Relaxed structures: Ga5As2Sb3

In Ga5As2Sb3, a fraction x of the As atoms was replaced by N. Every composition used one cell of 10 atoms with 2 of these sites, and the atoms and the lattice relaxed.

Ga5As2Sb3 (Cm), relaxed in r2SCAN (VASP):
{"group": "Cm", "cell": {"a": 13.931, "b": 4.214, "c": 10.31, "beta": 119.52}, "sites": [["As", "2a", 0.002, 0, 0.754], ["As", "2a", 0.2955, 0.5, 0.946], ["Ga", "2a", 0.105, 0.5, 0.4005], ["Ga", "2a", 0.1978, 0, 0.8136], ["Ga", "2a", 0.2999, 0.5, 0.1878], ["Ga", "2a", 0.4117, 0, 0.6144], ["Ga", "2a", 0.4862, 0.5, 0.9834], ["Sb", "2a", 0.0948, 0.5, 0.1386], ["Sb", "2a", 0.2059, 0, 0.5615], ["Sb", "2a", 0.4013, 0, 0.3503]]}

Ga5As2Sb3 (Cm), relaxed in PBEsol (VASP):
{"group": "Cm", "cell": {"a": 13.895, "b": 4.203, "c": 10.284, "beta": 119.53}, "sites": [["As", "2a", 0.0018, 0, 0.7539], ["As", "2a", 0.2955, 0.5, 0.9457], ["Ga", "2a", 0.105, 0.5, 0.4004], ["Ga", "2a", 0.1977, 0, 0.8137], ["Ga", "2a", 0.3001, 0.5, 0.1878], ["Ga", "2a", 0.4116, 0, 0.6144], ["Ga", "2a", 0.4862, 0.5, 0.9833], ["Sb", "2a", 0.095, 0.5, 0.1386], ["Sb", "2a", 0.2059, 0, 0.5617], ["Sb", "2a", 0.4012, 0, 0.3504]]}

Ga5AsNSb3 (Cm), unstable to distortion according to a learned potential, relaxed in PBEsol (VASP):
{"group": "Cm", "cell": {"a": 13.263, "b": 4.056, "c": 9.901, "beta": 119.97}, "sites": [["As", "2a", 0.0106, 0, 0.7708], ["Ga", "2a", 0.111, 0.5, 0.4059], ["Ga", "2a", 0.223, 0, 0.8548], ["Ga", "2a", 0.2922, 0.5, 0.1412], ["Ga", "2a", 0.4226, 0, 0.6139], ["Ga", "2a", 0.4516, 0.5, 0.9781], ["N", "2a", 0.2928, 0.5, 0.9448], ["Sb", "2a", 0.0872, 0.5, 0.1283], ["Sb", "2a", 0.2155, 0, 0.5828], ["Sb", "2a", 0.3935, 0, 0.3293]]}

Ga5N2Sb3 (Cm), relaxed in PBEsol (VASP):
{"group": "Cm", "cell": {"a": 12.481, "b": 3.838, "c": 9.647, "beta": 118.74}, "sites": [["Ga", "2a", 0.1153, 0.5, 0.3972], ["Ga", "2a", 0.19, 0, 0.841], ["Ga", "2a", 0.3021, 0.5, 0.1423], ["Ga", "2a", 0.4462, 0.5, 0.9347], ["Ga", "2a", 0.4521, 0, 0.6719], ["N", "2a", 0.0121, 0, 0.7746], ["N", "2a", 0.2819, 0.5, 0.9289], ["Sb", "2a", 0.0841, 0.5, 0.1135], ["Sb", "2a", 0.2201, 0, 0.5903], ["Sb", "2a", 0.3961, 0, 0.3557]]}
